Computed properties of NbWCo6 (P-3m1)

NbWCo6 was built from WIr3 (P63/mmc) by making a 2 + 2 superlattice of W and Nb (0001) planes, then replacing Ir by Co.

The geometry is from PBEsol (VASP, 450 eV cutoff) under symmetry constraints. Single-point runs followed with r2SCAN (VASP). Values from the machine-learned potential PET-OMat-S follow a separate relaxation.

Computing times, on virtual CPUs of a shared Intel Xeon server
Method | k-points | One run
PBEsol (VASP) | 7×7×4 | 2.8 min on 4 CPUs
r2SCAN (VASP) | 7×7×4 | 12 min on 2 CPUs
PET-OMat-S | n/a | under 1 s on 1 CPU
One run is the wall time to compute the 16-atom cell from scratch, at fixed geometry with those k-points, plus any analysis of its bands, orbitals and charges, which differs between methods.

The properties listed below are for a state with no moment on Co. The density of states is a broadened average over interpolated bands, and can be 20% or more from the value at the Fermi level itself.

Trigonal, P-3m1 (No. 164), with a = 5.066 Å, c = 8.131 Å
Nb 2d (1/3, 2/3, 0.124)
W 2d (2/3, 1/3, 0.373)
Co 6i (0.3181, 0.1590, 0.128), 6i (0.1600, 0.3200, 0.378)

Property | Method and value
Formation energy (eV/atom) | PBEsol gives −0.187, PET-OMat-S gives −0.137
Volume per atom (Å³) | PBEsol gives 11.30, PET-OMat-S gives 11.79
Bulk modulus (GPa) | PET-OMat-S gives 236
Density of states within 0.4 eV of E_F (states/eV per atom) | PBEsol gives 0.92, r2SCAN gives 0.82

It has no band gap in PBEsol, and the states at the Fermi level are mainly Co d.

At 0 K, PET-OMat-S finds no imaginary vibration in a supercell of 64 atoms.